Relaxed structures: MoO2

The crystal structure of MoO2 at 5 GPa was changed from rutile to Pnnm, Pbcn or P-421m. The composition was held, and the atoms and the lattice relaxed at 5 GPa within each structure's symmetry.

MoO2 (Pbcn), at 5 GPa, relaxed in PBE (Quantum ESPRESSO):
{"group": "Pbcn", "cell": {"a": 4.807, "b": 5.675, "c": 4.74}, "sites": [["Mo", "4c", 0, 0.1074, 0.25], ["O", "8d", 0.2487, 0.1432, 0.9026]]}
